Relaxed structures: WMoTe4

In a sheet of WMoTe4, every Te atom was replaced by S or Se. Each began in the structure of WMoTe4, and the atoms and the in-plane lattice relaxed within its symmetry.

A sheet of WMoTe4, relaxed in r2SCAN (VASP):
6
Lattice="6.322 0 0 0 3.4986 0 0 0 17.1793" pbc="T T F"
Te 0.888 0 6.529
Te 4.111 1.749 7.121
W 0.267 1.749 8.491
Mo 2.535 0 8.693
Te 5.025 0 10.059
Te 1.9 1.749 10.652

A sheet of WMoTe4, relaxed in WC (GPAW):
6
Lattice="6.2791 0 0 0 3.4144 0 0 0 17.1793" pbc="T T F"
Te 0.897 0 6.523
Te 4.095 1.707 7.115
W 0.259 1.707 8.498
Mo 2.525 0 8.686
Te 4.969 0 10.068
Te 1.88 1.707 10.657

A sheet of WMoS4, relaxed in r2SCAN (VASP):
6
Lattice="5.7076 0 0 0 3.1986 0 0 0 16.7006" pbc="T T F"
S 0.758 0 6.625
S 3.669 1.599 7.033
W 0.138 1.599 8.285
Mo 2.386 0 8.421
S 4.589 0 9.668
S 1.755 1.599 10.076

A sheet of WMoS4, relaxed in WC (GPAW):
6
Lattice="5.6685 0 0 0 3.153 0 0 0 16.7006" pbc="T T F"
S 0.773 0 6.618
S 3.651 1.577 7.024
W 0.127 1.577 8.282
Mo 2.383 0 8.423
S 4.542 0 9.68
S 1.728 1.577 10.081

A sheet of WMoSe4, relaxed in r2SCAN (VASP):
6
Lattice="5.9384 0 0 0 3.3016 0 0 0 16.8807" pbc="T T F"
Se 0.804 0 6.574
Se 3.835 1.651 7.049
W 0.19 1.651 8.362
Mo 2.439 0 8.525
Se 4.752 0 9.832
Se 1.812 1.651 10.306

A sheet of WMoSe4, relaxed in WC (GPAW):
6
Lattice="5.8986 0 0 0 3.2474 0 0 0 16.8807" pbc="T T F"
Se 0.816 0 6.566
Se 3.82 1.624 7.039
W 0.181 1.624 8.362
Mo 2.433 0 8.523
Se 4.701 0 9.844
Se 1.789 1.624 10.313
